Computed properties of SrCa2Hg3 (P-3m1)

This crystal was modelled from SrHg (Pm-3m) by replacing 66.7% of the Sr by Ca in an ordered pattern.

How was it computed?
Structure relaxed by PBEsol in the program VASP. Relaxed separately: the machine-learned potential MACE-MPA-0.

Computing times, on virtual CPUs of a shared server
Method | k-points | One run
PBEsol (VASP) | 8×8×6 | 2.9 min on 1 CPU
MACE-MPA-0 | n/a | under 1 s on 1 CPU
One run is the wall time to compute the 6-atom cell from scratch, at fixed geometry with those k-points, plus any analysis of its bands, orbitals and charges, which differs between methods.

The plasma energy is the unscreened one, from the bands' slopes on the Fermi surface, which was sampled on a fine grid of its own, and not on the k-mesh. It is not the plasmon's energy, which is shifted by transitions between bands. Among metals that have been measured, Drude fits to optical data mostly come within 10% of such values for simple and noble metals. They are up to about 40% lower for transition metals and their compounds, and lower still for strongly correlated ones. The mean over directions is a root mean square. Spin-orbit coupling can matter with Hg: in tests on metals with 5d elements, it lowered the plasma energy by 5% typically and 17% at most. The product ρλ of resistivity and mean free path follows from the Fermi surface alone, which was sampled on a fine grid of its own, and not on the k-mesh. It assumes one mean free path λ for all electrons, and gives neither ρ nor λ by itself. The smaller it is, the less resistivity a thin film's or wire's surfaces add. As a guide to real films it is rough: among metals that have been measured, fits to resistivity against thickness match it for some, and are larger for most, at times tenfold. The mean over directions is a harmonic one. Spin-orbit coupling can matter with Hg: in tests on W and Pt, it raised ρλ by 10 to 25%.

Where are the atoms?
{"space_group": "P-3m1 (No. 164)", "abc_angstrom": [5.364, 5.364, 6.583], "angles": [90, 90, 120], "sites": [["Ca", "2d", 0.3333, 0.6667, 0.1625], ["Sr", "1b", 0, 0, 0.5], ["Hg", "1a", 0, 0, 0], ["Hg", "2d", 0.6667, 0.3333, 0.3226]]}

What does the calculation predict?
Formation energy (eV/atom): PBEsol gives −0.600, MACE-MPA-0 gives −0.536
Volume per atom (Å³): PBEsol gives 27.34, MACE-MPA-0 gives 29.42
Drude plasma energy (mean over directions), in eV: PBEsol gives 5.17
Resistivity times mean free path, ρλ (mean over directions), in 10⁻¹⁶ Ω m²: PBEsol gives 13.7

It has no band gap in PBEsol.

What is known of its stability?
At 0 K, MACE-MPA-0 finds no imaginary vibration in a supercell of 48 atoms. Its PBEsol energy of mixing from SrHg and CaHg in the Pm-3m structure is +12 meV/atom.